Crystal record: InGa4Al3As8 (Pm)

The starting structure is that of GaAs (F-43m), with 1/8 of the Ga replaced by In and 3/8 of the Ga replaced by Al in one ordered arrangement.

How was it computed?
Our DFT code relaxed the cell in PBEsol, with our DFT code's soft PAW datasets, plane waves to 420 eV, Gaussian smearing of 0.02 eV. That geometry also served for the hybrid HSE06 (VASP). A copy was also relaxed with the machine-learned potential PET-OMat-S.

Computing times, on virtual CPUs of a shared Intel Xeon (Granite Rapids) server
Method | k-points | One run
PBEsol (our DFT code) | 4×7×2 | 2.9 min on 2 CPUs
r2SCAN+D3(BJ) (our DFT code) | 4×7×2 | 2.3 min on 2 CPUs
HSE06 (VASP) | 2×4×1 | not given
PET-OMat-S | n/a | under 1 s on 1 CPU
One run is the wall time to compute the 16-atom cell from scratch, at fixed geometry with those k-points, plus any analysis of its bands, orbitals and charges, which differs between methods.

Where are the atoms?
The crystal is monoclinic, Pm (No. 6), with a = 6.998 Å, b = 4.043 Å, c = 13.423 Å, β = 100.1°. Its sites are Al 1b (0.001, 1/2, 1/2), 1b (0.753, 1/2, 0.7547), 1b (0.500, 1/2, 0.0000); Ga 1a (0.000, 0, 0.0003), 1b (0.246, 1/2, 0.2453), 1a (0.248, 0, 0.7525), 1a (0.752, 0, 0.2473); As 1a (0.174, 0, 0.5664), 1b (0.437, 1/2, 0.8129), 1b (0.186, 1/2, 0.0603), 1a (0.688, 0, 0.0611), 1a (0.434, 0, 0.3020), 1b (0.938, 1/2, 0.3122), 1b (0.706, 1/2, 0.5705), 1a (0.938, 0, 0.8155); In 1a (0.499, 0, 0.4991).

What is known of its stability?
At 0 K, PET-OMat-S finds no imaginary vibration in a supercell of 32 atoms.

What does the calculation predict?
Method | Band gap (eV) | Formation energy (eV/atom) | Volume per atom (Å³) | Bulk modulus (GPa)
PBEsol | 0.60 | −0.335 | 23.37 | n/a
HSE06 | 1.53 | n/a | n/a | n/a
PET-OMat-S | n/a | −0.365 | 24.39 | 61

In PBEsol the gap is direct; the valence edge is mainly As p; the conduction edge is mainly Ga s and As s.